Computed properties of InGa7Al2As2Sb8 (Pm)

InGa7Al2As2Sb8 was built from In4AlPSb4 (R3m; itself made from InSb by substitution) by replacing P by As, then replacing 87.5% of the In by Ga in an ordered pattern.

How was it computed?
Structure relaxed by r2SCAN in the program VASP. Relaxed separately: PBEsol (GPAW) and the machine-learned potential PET-OMat-S+D3(BJ).

Computing times, on virtual CPUs of a shared Intel Xeon server
Method | k-points | One run
r2SCAN (VASP) | 5×3×1 | not given
PBEsol (GPAW) | 5×3×1 | 7.4 min on 2 CPUs
HSE06 (VASP) | 3×2×1 | not given
PET-OMat-S+D3(BJ) | n/a | under 1 s on 1 CPU
One run is the wall time to compute the 20-atom cell from scratch, at fixed geometry with those k-points, plus any analysis of its bands, orbitals and charges, which differs between methods.

What does the calculation predict?
Property | r2SCAN | PBEsol | PET-OMat-S+D3(BJ)
Formation energy (eV/atom) | −0.249 | −0.136 | −0.095
Volume per atom (Å³) | 28.39 | 28.09 | 28.27
Bulk modulus (GPa) | n/a | n/a | 51

It has no band gap in r2SCAN.

What is known of its stability?
At 0 K, PET-OMat-S+D3(BJ) finds no imaginary vibration in a supercell of 40 atoms. Its r2SCAN energy of mixing from In4AlAsSb4 and Ga4AlAsSb4 in the R3m structure is +10 meV/atom.

Where are the atoms?
The crystal is monoclinic (Pm). Its primitive cell in POSCAR format:
InGa7Al2As2Sb8
1.0
2.1594 -3.7401 0
-6.4791 -3.7407 -0.0031
2.1534 1.2432 -17.5732
Al As Ga In Sb
2 2 7 1 8
Direct
0 0.4033 0.212
0.5 0.9041 0.2091
0 0.4504 0.3516
0.5 0.9512 0.3491
0 0.0046 0.0063
0.5 0.4984 0.009
0 0.7973 0.3884
0.5 0.297 0.3912
0.5 0.6989 0.5908
0 0.195 0.5933
0.5 0.0996 0.7998
0 0.5991 0.8018
0.5 0.5518 0.1597
0 0.0549 0.1571
0 0.8473 0.5395
0.5 0.3472 0.5433
0.5 0.7602 0.7411
0 0.2365 0.7444
0.5 0.1503 0.9519
0 0.653 0.9606